Relaxed structures: TiNi

The crystal structure of TiNi was changed from P4/nmm to CuPt type or CsCl type. The composition was held, and the atoms and the lattice relaxed within each structure's symmetry.

TiNi (P4/nmm), relaxed in r2SCAN (our DFT code):
{"group": "P4/nmm", "origin": 2, "cell": {"a": 3.087, "c": 5.642}, "sites": [["Ni", "2c", 0.25, 0.25, 0.3728], ["Ti", "2c", 0.25, 0.25, 0.8364]]}

TiNi (P4/nmm), relaxed in LDA (VASP):
{"group": "P4/nmm", "origin": 2, "cell": {"a": 3.026, "c": 5.551}, "sites": [["Ni", "2c", 0.25, 0.25, 0.3744], ["Ti", "2c", 0.25, 0.25, 0.8403]]}

TiNi (P4/nmm), relaxed in MS0 (VASP):
{"group": "P4/nmm", "origin": 2, "cell": {"a": 3.101, "c": 5.586}, "sites": [["Ni", "2c", 0.25, 0.25, 0.3705], ["Ti", "2c", 0.25, 0.25, 0.8329]]}

TiNi (P4/nmm), relaxed in r2SCAN+rVV10 (our DFT code):
{"group": "P4/nmm", "origin": 2, "cell": {"a": 3.077, "c": 5.627}, "sites": [["Ni", "2c", 0.25, 0.25, 0.3733], ["Ti", "2c", 0.25, 0.25, 0.8369]]}

TiNi (R-3m), unstable to distortion according to a learned potential, relaxed in r2SCAN (our DFT code):
{"group": "R-3m", "cell": {"a": 2.888, "c": 11.479}, "sites": [["Ni", "3b", 0, 0, 0.5], ["Ti", "3a", 0, 0, 0]]}

TiNi (R-3m), unstable to distortion according to a learned potential, relaxed in PBEsol (Quantum ESPRESSO) (doubtful: it relaxed to a cell whose proportions differ from the given one's by over 8%):
{"group": "R-3m", "cell": {"a": 2.761, "c": 12.068}, "sites": [["Ni", "3b", 0, 0, 0.5], ["Ti", "3a", 0, 0, 0]]}

TiNi (R-3m), unstable to distortion according to a learned potential, relaxed in MS0 (VASP):
{"group": "R-3m", "cell": {"a": 2.944, "c": 11.067}, "sites": [["Ni", "3b", 0, 0, 0.5], ["Ti", "3a", 0, 0, 0]]}

TiNi (R-3m), unstable to distortion according to a learned potential, relaxed in r2SCAN+rVV10 (our DFT code):
{"group": "R-3m", "cell": {"a": 2.863, "c": 11.54}, "sites": [["Ni", "3b", 0, 0, 0.5], ["Ti", "3a", 0, 0, 0]]}

TiNi (Pm-3m), unstable to distortion according to a learned potential, relaxed in r2SCAN (our DFT code):
{"group": "Pm-3m", "cell": {"a": 2.988}, "sites": [["Ni", "1b", 0.5, 0.5, 0.5], ["Ti", "1a", 0, 0, 0]]}

TiNi (Pm-3m), unstable to distortion according to a learned potential, relaxed in LDA (VASP):
{"group": "Pm-3m", "cell": {"a": 2.938}, "sites": [["Ni", "1b", 0.5, 0.5, 0.5], ["Ti", "1a", 0, 0, 0]]}

TiNi (Pm-3m), unstable to distortion according to a learned potential, relaxed in MS0 (VASP):
{"group": "Pm-3m", "cell": {"a": 2.981}, "sites": [["Ni", "1b", 0.5, 0.5, 0.5], ["Ti", "1a", 0, 0, 0]]}

TiNi (Pm-3m), unstable to distortion according to a learned potential, relaxed in r2SCAN+rVV10 (our DFT code):
{"group": "Pm-3m", "cell": {"a": 2.979}, "sites": [["Ni", "1b", 0.5, 0.5, 0.5], ["Ti", "1a", 0, 0, 0]]}
